Relaxed structures: K2Se3

In K2Se3, one Se atom in 18 (5-fold site) was replaced by As or Sb. All runs used one cell of 30 atoms, in which the atoms and the lattice relaxed.

K2Se3 (Cc), relaxed in PBEsol (VASP):
{"group": "Cc", "cell": {"a": 7.471, "b": 10.488, "c": 7.451, "beta": 90.17}, "sites": [["K", "4a", 0.0001, 0.094, 0.8695], ["K", "4a", 0.4995, 0.086, 0.1515], ["Se", "4a", 0.2485, 0.3364, 0.0027], ["Se", "4a", 0.2521, 0.1646, 0.5044], ["Se", "4a", 0.4997, 0.2874, 0.8097]]}

As substituting for Se (5-fold site) in K2Se3 (Cc), 1 in 18, spin-polarized, relaxed in PBEsol (VASP):
30
Lattice="-3.7608 -5.2213 -7.5052 -3.7597 5.2101 -7.4982 7.5111 -0.0043 -7.497" pbc="T T T"
K 0 0.978 -17.768
Se -0.009 -2.238 -17.322
K -3.754 -0.9 -16.147
Se 1.854 -3.533 -15.022
Se -1.879 1.704 -15.02
Se 1.888 1.728 -15.016
K 0.008 -0.991 -14.017
K 3.737 4.238 -13.979
Se 3.726 -2.972 -13.601
Se 0.004 2.222 -13.583
K -3.765 0.781 -12.494
K -0.011 -4.353 -12.4
K 3.756 0.867 -12.401
Se -5.637 -1.733 -11.271
Se -1.88 -1.722 -11.272
Se 1.874 -1.726 -11.273
Se 1.876 3.494 -11.254
Se -1.913 3.523 -11.24
K -0.014 0.987 -10.268
As -3.758 2.871 -9.872
Se -0.003 -2.228 -9.828
K -3.756 -0.874 -8.656
K 3.738 -0.9 -8.638
Se -1.892 -3.487 -7.535
Se 1.884 1.716 -7.518
Se -1.879 1.771 -7.511
K -0.005 -0.985 -6.506
Se 0.01 2.215 -6.058
Se -1.853 -1.696 -3.737
K -0.001 1.011 -2.755

Sb substituting for Se (5-fold site) in K2Se3 (Cc), 1 in 18, spin-polarized, relaxed in PBEsol (VASP):
30
Lattice="-3.7782 -5.2216 -7.5383 -3.7758 5.2145 -7.5341 7.5472 -0.0008 -7.5328" pbc="T T T"
K 0.001 0.991 -17.854
Se 0.007 -2.232 -17.407
K -3.769 -0.88 -16.242
Se 1.871 -3.538 -15.096
Se -1.874 1.718 -15.102
Se 1.896 1.722 -15.073
K 0.014 -0.987 -14.084
K 3.744 4.261 -13.965
Se 3.743 -2.963 -13.668
Se -0.015 2.25 -13.646
K -3.781 0.752 -12.617
K -0.002 -4.344 -12.468
K 3.769 0.867 -12.45
Se -5.66 -1.725 -11.318
Se -1.889 -1.714 -11.333
Se 1.87 -1.722 -11.311
Se 5.624 -1.685 -11.336
Se 1.893 3.5 -11.282
Se -1.852 3.556 -11.34
K -0.013 0.996 -10.328
Se -0.016 -2.219 -9.885
Sb -3.768 2.777 -9.788
K -3.774 -0.914 -8.7
K 3.754 -0.886 -8.692
Se -1.92 -3.488 -7.574
Se 1.89 1.731 -7.553
Se -1.882 1.781 -7.531
K 0.001 -0.988 -6.521
Se 0.035 2.241 -6.086
K -0.001 1.02 -2.796
